Computed properties of LaMnAs (P4/nmm)

The starting structure is that of LaFeSi (P4/nmm), with Fe replaced by Mn and Si replaced by As.

PBEsol: plane-wave DFT (our DFT code), gave the structure
SevenNet-0: machine-learned potential, relaxed for itself
r2SCAN+rVV10: meta-GGA DFT (our DFT code), at the PBEsol geometry
LDA: plane-wave DFT (VASP), at the PBEsol geometry

Computing times, on virtual CPUs of a shared Intel Xeon (Granite Rapids) server
Method | k-points | One run
PBEsol (our DFT code) | 9×9×5 | 2.1 min on 2 CPUs
LDA (VASP) | 9×9×5 | not given
r2SCAN+rVV10 (our DFT code) | 9×9×5 | 2.2 min on 2 CPUs
SevenNet-0 | n/a | under 1 s on 1 CPU
One run is the wall time to compute the 6-atom cell from scratch, at fixed geometry with those k-points, plus any analysis of its bands, orbitals and charges, which differs between methods.

The density of states is a broadened average over interpolated bands, and can be 20% or more from the value at the Fermi level itself. The formation energy's elemental references include antiferromagnetic fcc Mn. Bulk LaMnAs was computed with parallel spins. At its relaxed geometry under PBEsol, the lower of two antiparallel starts ends about 35 meV per magnetic atom higher, and no other order was tried.

The crystal is tetragonal (P4/nmm). Its primitive cell in POSCAR format:
LaMnAs
1.0
3.9966 0 0
0 3.9966 0
0 0 7.479
Mn As La
2 2 2
Direct
0 0 0
0.5 0.5 0
0.5 0 0.18
0 0.5 0.82
0.5 0 0.6774
0 0.5 0.3226

Formation energy (eV/atom): PBEsol gives −0.699, SevenNet-0 gives −0.729
Spin moment per atom (μB): PBEsol gives 0.33, r2SCAN+rVV10 gives 0.95, LDA gives 0.32
Volume per atom (Å³): PBEsol gives 19.91, SevenNet-0 gives 20.93
Bulk modulus (GPa): PBEsol gives 55, SevenNet-0 gives 50
Density of states at E_F (states/eV per atom): PBEsol gives 0.71, r2SCAN+rVV10 gives 0.75, LDA gives 0.83
Shear modulus (GPa): PBEsol gives 27, SevenNet-0 gives 19
Highest phonon at Γ (cm⁻¹): PBEsol gives 278, SevenNet-0 gives 201

It has no band gap in PBEsol.

At 0 K, PBEsol finds no imaginary vibration at the zone centre.